Computed properties of HfTiTaNbN4 (P2/m)

This crystal was derived from HfTiNb2N4 (P2/m; itself made from HfN by substitution) by making a 1 + 1 superlattice of Nb and Ta (010) planes ({11-20} on the underlying hexagonal axes).

Structure relaxed by r2SCAN in the program VASP. Relaxed separately: the machine-learned potential SevenNet-0.

Computing times, on virtual CPUs of a shared server
Method | k-points | One run
r2SCAN (VASP) | 12×7×7 | not given
r2SCAN (GPAW) | 12×7×7 | 8.3 min on 8 CPUs
LAK (VASP) | 12×7×7 | not given
SevenNet-0 | n/a | under 1 s on 1 CPU
One run is the wall time to compute the 8-atom cell from scratch, at fixed geometry with those k-points, plus any analysis of its bands, orbitals and charges, which differs between methods.

A machine-learned potential finds that this structure, once disturbed, distorts and gains at least 12 meV per atom. The density of states is a broadened average over interpolated bands, and can be 20% or more from the value at the Fermi level itself. The k-mesh alone can make changes of about 3% in the density of states, so its trend here is hardly resolved.

Property | r2SCAN | SevenNet-0
Formation energy (eV/atom) | −1.547 | −1.397
Volume per atom (Å³) | 10.65 | 10.77
Bulk modulus (GPa) | n/a | 279
Density of states within 0.4 eV of E_F (states/eV per atom) | 0.39 | n/a

It has no band gap in r2SCAN, and the states at the Fermi level are mainly Ti d, Nb d and Ta d.

At 0 K, SevenNet-0 finds it unstable, with imaginary vibration at the zone centre (down to 131i cm⁻¹).

The crystal is monoclinic (P2/m). Its primitive cell in POSCAR format:
HfTiTaNbN4
1.0
0 0 -3.1029
1.7777 -5.0562 0
-5.4284 -0.0005 0
N Ti Ta Nb Hf
4 1 1 1 1
Direct
0 0.2483 0.7425
0.5 0.253 0.2571
0 0.7517 0.2575
0.5 0.747 0.7429
0 0.5 0.5
0 0 0
0.5 0.5 0
0.5 0 0.5